Relaxed structures: SnSi2O6

In SnSi2O6, a fraction x of the Si atoms was replaced by Ge. Every composition used one cell of 9 atoms with 2 of these sites, and the atoms and the lattice relaxed.

SnSi2O6 (C222), unstable to distortion according to a learned potential, relaxed in LDA (VASP):
{"group": "C222", "cell": {"a": 5.182, "b": 9.476, "c": 5.846}, "sites": [["O", "4g", 0, 0.2327, 0], ["O", "8l", 0.2308, 0.3902, 0.6838], ["Si", "4k", 0.25, 0.25, 0.84], ["Sn", "2c", 0, 0.5, 0.5]]}

SnSiGeO6 (P2), unstable to distortion according to a learned potential, relaxed in LDA (VASP):
{"group": "P2", "cell": {"a": 5.326, "b": 5.964, "c": 5.451, "beta": 118.37}, "sites": [["Ge", "1b", 0, 0.839, 0.5], ["O", "2e", 0.1624, 0.677, 0.7983], ["O", "2e", 0.2333, 0.0067, 0.4497], ["O", "2e", 0.3942, 0.3164, 0.2249], ["Si", "1d", 0.5, 0.1625, 0.5], ["Sn", "1c", 0.5, 0.4984, 0]]}

SnGe2O6 (C222), unstable to distortion according to a learned potential, relaxed in LDA (VASP):
{"group": "C222", "cell": {"a": 5.449, "b": 9.704, "c": 6.102}, "sites": [["Ge", "4k", 0.25, 0.25, 0.8378], ["O", "4g", 0, 0.2127, 0], ["O", "8l", 0.2239, 0.3963, 0.6781], ["Sn", "2c", 0, 0.5, 0.5]]}
